Relaxed structures: WMoSeTe3

In WMoSeTe3, one Te atom in 12 (site 1 of 3) was replaced by Br or Sb. All runs used one cell of 24 atoms, in which the atoms and the lattice relaxed.

WMoSeTe3 (Pmm2), relaxed in r2SCAN+rVV10 (our DFT code):
{"group": "Pmm2", "cell": {"a": 3.483, "b": 13.991, "c": 6.026}, "sites": [["Mo", "1a", 0, 0, 0.1676], ["Mo", "1d", 0.5, 0.5, 0.3211], ["Se", "2g", 0, 0.383, 0.1688], ["Te", "2g", 0, 0.1295, 0.8335], ["Te", "2h", 0.5, 0.1306, 0.3312], ["Te", "2h", 0.5, 0.3726, 0.666], ["W", "1b", 0, 0.5, 0.8485], ["W", "1c", 0.5, 0, 0.6639]]}

WMoSeTe3 (Pmm2), relaxed in rVV10 (our DFT code):
{"group": "Pmm2", "cell": {"a": 3.54, "b": 14.019, "c": 6.123}, "sites": [["Mo", "1a", 0, 0, 0.168], ["Mo", "1d", 0.5, 0.5, 0.3205], ["Se", "2g", 0, 0.381, 0.1688], ["Te", "2g", 0, 0.1314, 0.8338], ["Te", "2h", 0.5, 0.1326, 0.3311], ["Te", "2h", 0.5, 0.3709, 0.6658], ["W", "1b", 0, 0.5, 0.8489], ["W", "1c", 0.5, 0, 0.6637]]}

WMoSeTe3 (Pmm2), relaxed in vdW-DF2 (VASP):
{"group": "Pmm2", "cell": {"a": 3.652, "b": 14.646, "c": 6.316}, "sites": [["Mo", "1a", 0, 0, 0.168], ["Mo", "1d", 0.5, 0.5, 0.3194], ["Se", "2g", 0, 0.3858, 0.1677], ["Te", "2g", 0, 0.126, 0.8334], ["Te", "2h", 0.5, 0.127, 0.3322], ["Te", "2h", 0.5, 0.3761, 0.6662], ["W", "1b", 0, 0.5, 0.8492], ["W", "1c", 0.5, 0, 0.6644]]}

WMoSeTe3 (Pmm2), relaxed in rev-vdW-DF2 (CP2K):
{"group": "Pmm2", "cell": {"a": 3.523, "b": 14.084, "c": 6.092}, "sites": [["Mo", "1a", 0, 0, 0.1682], ["Mo", "1d", 0.5, 0.5, 0.3195], ["Se", "2g", 0, 0.3825, 0.1683], ["Te", "2g", 0, 0.1303, 0.8336], ["Te", "2h", 0.5, 0.1316, 0.3313], ["Te", "2h", 0.5, 0.3719, 0.6662], ["W", "1b", 0, 0.5, 0.8498], ["W", "1c", 0.5, 0, 0.6635]]}

Br substituting for Te (site 1 of 3) in WMoSeTe3 (Pmm2), 1 in 12, relaxed in r2SCAN+rVV10 (our DFT code):
24
Lattice="-3.4681 -0.0021 -6.0391 3.4681 -0.0021 -6.0391 0 -13.8684 -0.0052" pbc="T T T"
Se 0.011 -8.575 -11.064
Se -0.017 -5.239 -11.057
Mo 0.001 -0.022 -11.066
Te 1.734 -8.684 -8.088
Br 1.734 -5.29 -8.076
Te -1.734 -5.174 -8.057
W -1.734 -0.02 -8.067
W 1.734 -0.013 -8.07
Te -1.734 -8.656 -8.046
Te -0.002 -12.072 -7.046
Te 0.005 -1.832 -7.043
W 0.028 -6.91 -6.898
Se -0.011 -8.573 -5.024
Se 0.017 -5.237 -5.018
Mo -0.001 -0.02 -5.026
Mo -1.734 -6.895 -4.174
Mo 1.734 -6.915 -4.153
Te -1.734 -12.056 -4.044
Te 1.734 -12.058 -4.04
Te -1.734 -1.847 -4.029
Te 1.734 -1.843 -4.034
Te 0.002 -12.07 -1.007
Te -0.005 -1.829 -1.004
W -0.028 -6.908 -0.859

Br substituting for Te (site 1 of 3) in WMoSeTe3 (Pmm2), 1 in 12, relaxed in rVV10 (our DFT code):
24
Lattice="-3.523 -0.001 -6.1297 3.523 -0.001 -6.1297 0 -13.9169 -0.0027" pbc="T T T"
Se 0.015 -8.632 -11.228
Se -0.015 -5.225 -11.221
Mo 0.002 -0.02 -11.229
Te -1.762 -8.706 -8.165
Te 1.762 -8.74 -8.206
Br 1.762 -5.269 -8.197
Te -1.762 -5.171 -8.176
W -1.762 -0.019 -8.19
W 1.762 -0.012 -8.194
Te -0.001 -12.088 -7.148
Te 0.005 -1.863 -7.149
W 0.035 -6.933 -6.996
Se -0.015 -8.631 -5.098
Se 0.015 -5.224 -5.092
Mo -0.002 -0.019 -5.1
Mo -1.762 -6.917 -4.231
Mo 1.762 -6.94 -4.224
Te -1.762 -12.071 -4.103
Te 1.762 -12.073 -4.1
Te -1.762 -1.882 -4.092
Te 1.762 -1.875 -4.097
Te 0.001 -12.087 -1.019
Te -0.005 -1.862 -1.019
W -0.035 -6.932 -0.866

Br substituting for Te (site 1 of 3) in WMoSeTe3 (Pmm2), 1 in 12, relaxed in vdW-DF2 (VASP):
24
Lattice="-3.6396 -0.0031 -6.3463 3.6396 -0.0031 -6.3463 0 -14.5162 -0.0075" pbc="T T T"
Se 0.008 -8.927 -11.645
Se -0.023 -5.538 -11.637
Mo 0.001 -0.028 -11.621
Te 1.82 -9.029 -8.517
Te -1.82 -5.475 -8.457
Br 1.82 -5.527 -8.506
W -1.82 -0.025 -8.468
W 1.82 -0.021 -8.471
Te -1.82 -9.011 -8.445
Te -0.001 -12.695 -7.401
Te 0.004 -1.869 -7.395
W 0.04 -7.237 -7.25
Se -0.008 -8.924 -5.299
Se 0.023 -5.535 -5.29
Mo -0.001 -0.025 -5.274
Mo -1.82 -7.218 -4.413
Mo 1.82 -7.242 -4.368
Te -1.82 -12.68 -4.238
Te 1.82 -12.681 -4.235
Te -1.82 -1.883 -4.223
Te 1.82 -1.878 -4.226
Te 0.001 -12.692 -1.055
Te -0.004 -1.866 -1.049
W -0.04 -7.234 -0.903

Br substituting for Te (site 1 of 3) in WMoSeTe3 (Pmm2), 1 in 12, relaxed in rev-vdW-DF2 (CP2K):
24
Lattice="-3.5033 -0.0016 -6.1022 3.5033 -0.0016 -6.1022 0 -13.9621 -0.004" pbc="T T T"
Se 0.012 -8.642 -11.179
Se -0.016 -5.259 -11.173
Mo 0.002 -0.022 -11.18
Te 1.752 -8.754 -8.169
Br 1.752 -5.313 -8.158
W -1.752 -0.021 -8.156
W 1.752 -0.014 -8.159
Te -1.752 -8.721 -8.127
Te -1.752 -5.198 -8.137
Te -0.002 -12.141 -7.119
Te 0.005 -1.858 -7.118
W 0.035 -6.954 -6.956
Se -0.012 -8.641 -5.077
Se 0.016 -5.257 -5.071
Mo -0.002 -0.02 -5.077
Mo 1.752 -6.961 -4.21
Mo -1.752 -6.939 -4.221
Te -1.752 -12.123 -4.085
Te 1.752 -12.125 -4.082
Te -1.752 -1.878 -4.073
Te 1.752 -1.871 -4.078
Te 0.002 -12.139 -1.017
Te -0.005 -1.856 -1.016
W -0.035 -6.952 -0.854

Sb substituting for Te (site 1 of 3) in WMoSeTe3 (Pmm2), 1 in 12, relaxed in r2SCAN+rVV10 (our DFT code):
24
Lattice="-3.4863 0.001 -6.0473 3.4863 0.001 -6.0473 0 -13.7877 0.0032" pbc="T T T"
Se -0.006 -8.506 -11.062
Se 0.005 -5.214 -11.074
Mo 0 -0.038 -11.084
Te -1.743 -8.613 -8.069
Te 1.743 -8.623 -8.069
Te -1.743 -5.111 -8.064
Sb 1.743 -5.054 -8.075
W -1.743 -0.037 -8.081
W 1.743 -0.035 -8.081
Te 0 -12.012 -7.051
Te 0.005 -1.844 -7.058
W 0.016 -6.86 -6.936
Se 0.006 -8.507 -5.015
Se -0.005 -5.215 -5.026
Mo 0 -0.039 -5.037
Mo -1.743 -6.86 -4.117
Mo 1.743 -6.849 -4.135
Te -1.743 -12.001 -4.042
Te 1.743 -12.002 -4.041
Te -1.743 -1.859 -4.038
Te 1.743 -1.857 -4.043
Te 0 -12.013 -1.004
Te -0.005 -1.845 -1.01
W -0.016 -6.861 -0.889

Sb substituting for Te (site 1 of 3) in WMoSeTe3 (Pmm2), 1 in 12, relaxed in rVV10 (our DFT code):
24
Lattice="-3.5455 0.0023 -6.1465 3.5455 0.0023 -6.1465 0 -13.8302 0.0062" pbc="T T T"
Se 0.006 -5.222 -11.252
Mo 0 -0.017 -11.264
Se -0.006 -8.57 -11.244
Te -1.773 -8.675 -8.198
Te 1.773 -8.687 -8.201
Te -1.773 -5.12 -8.194
Sb 1.773 -5.056 -8.205
W -1.773 -0.017 -8.216
W 1.773 -0.015 -8.216
Te 0 -12.008 -7.163
Te 0.004 -1.855 -7.173
W 0.018 -6.897 -7.049
Se 0.006 -8.573 -5.097
Se -0.006 -5.225 -5.105
Mo 0 -0.019 -5.117
Mo -1.773 -6.902 -4.183
Mo 1.773 -6.89 -4.202
Te -1.773 -11.994 -4.107
Te 1.773 -11.995 -4.106
Te -1.773 -1.872 -4.107
Te 1.773 -1.871 -4.111
Te 0 -12.01 -1.017
Te -0.004 -1.857 -1.026
W -0.018 -6.9 -0.902

Sb substituting for Te (site 1 of 3) in WMoSeTe3 (Pmm2), 1 in 12, relaxed in vdW-DF2 (VASP):
24
Lattice="-3.6571 0.0004 -6.3355 3.6571 0.0004 -6.3355 0 -14.4944 0.002" pbc="T T T"
Se -0.01 -8.918 -11.594
Se 0.004 -5.557 -11.605
Mo 0.001 -0.013 -11.612
Sb 1.829 -5.402 -8.456
W -1.829 -0.013 -8.466
W 1.829 -0.012 -8.467
Te -1.829 -9.028 -8.449
Te 1.829 -9.03 -8.449
Te -1.829 -5.445 -8.445
Te 0 -12.664 -7.393
Te 0.003 -1.855 -7.396
W 0.011 -7.238 -7.265
Se 0.01 -8.919 -5.258
Se -0.004 -5.558 -5.269
Mo -0.001 -0.014 -5.276
Mo -1.829 -7.243 -4.32
Mo 1.829 -7.228 -4.333
Te -1.829 -12.65 -4.233
Te 1.829 -12.652 -4.232
Te -1.829 -1.869 -4.231
Te 1.829 -1.868 -4.234
Te 0 -12.665 -1.058
Te -0.003 -1.855 -1.061
W -0.011 -7.238 -0.93

Sb substituting for Te (site 1 of 3) in WMoSeTe3 (Pmm2), 1 in 12, relaxed in rev-vdW-DF2 (CP2K):
24
Lattice="-3.526 0.0014 -6.111 3.526 0.0014 -6.111 0 -13.9035 0.0042" pbc="T T T"
Se -0.006 -8.596 -11.181
Se 0.005 -5.271 -11.189
Mo 0 -0.019 -11.198
Te 1.763 -8.722 -8.152
Sb 1.763 -5.097 -8.158
W -1.763 -0.019 -8.171
W 1.763 -0.018 -8.171
Te -1.763 -8.707 -8.148
Te -1.763 -5.162 -8.144
Te 0 -12.088 -7.126
Te 0.004 -1.852 -7.132
W 0.021 -6.934 -7.002
Se 0.006 -8.598 -5.07
Se -0.005 -5.272 -5.078
Mo 0 -0.02 -5.087
Mo -1.763 -6.938 -4.163
Mo 1.763 -6.926 -4.184
Te -1.763 -12.072 -4.085
Te 1.763 -12.073 -4.084
Te -1.763 -1.87 -4.084
Te 1.763 -1.869 -4.088
Te 0 -12.09 -1.015
Te -0.004 -1.853 -1.021
W -0.021 -6.936 -0.891
